Crystal record: Ga3Al2NSb4 (Imm2)

This crystal was modelled from Ga3Al2AsSb4 (Imm2; itself made from GaSb by substitution) by replacing As by N.

Method
PBEsol: plane-wave DFT (VASP), gave the structure
PET-OMAD-S: machine-learned potential, relaxed for itself

Computing times, on virtual CPUs of a shared server
Method | k-points | One run
PBEsol (VASP) | 7×7×7 | 2.8 min on 4 CPUs
PET-OMAD-S | n/a | under 1 s on 1 CPU
One run is the wall time to compute the 10-atom cell from scratch, at fixed geometry with those k-points, plus any analysis of its bands, orbitals and charges, which differs between methods.

A machine-learned potential finds that this structure, once disturbed, distorts and gains at least 95 meV per atom. The density of states is a broadened average over interpolated bands, and can be 20% or more from the value at the Fermi level itself.

Structure
data_Ga3Al2NSb4
_symmetry_space_group_name_H-M 'Imm2'
_symmetry_Int_Tables_number 44
_cell_length_a 4.002
_cell_length_b 4.204
_cell_length_c 28.659
_cell_angle_alpha 90
_cell_angle_beta 90
_cell_angle_gamma 90
loop_
_atom_site_label
_atom_site_fract_x
_atom_site_fract_y
_atom_site_fract_z
Al1 0 0 0.8003
Al2 0 0 0.5742
Ga1 0 0 0.0269
Ga2 0 0 0.4139
Ga3 0 0 0.1869
N1 0 0.5 0.0543
Sb1 0 0.5 0.4671
Sb2 0.5 0 0.3555
Sb3 0 0.5 0.2411
Sb4 0.5 0 0.1299

Stability
At 0 K, PET-OMAD-S finds it unstable, with imaginary vibration at the zone centre (down to 52i cm⁻¹).

Properties
Property | Method and value
Formation energy (eV/atom) | PBEsol gives −0.010, PET-OMAD-S gives −0.025
Volume per atom (Å³) | PBEsol gives 24.11, PET-OMAD-S gives 23.97
Density of states at E_F (states/eV per atom) | PBEsol gives 0.13

It has no band gap in PBEsol.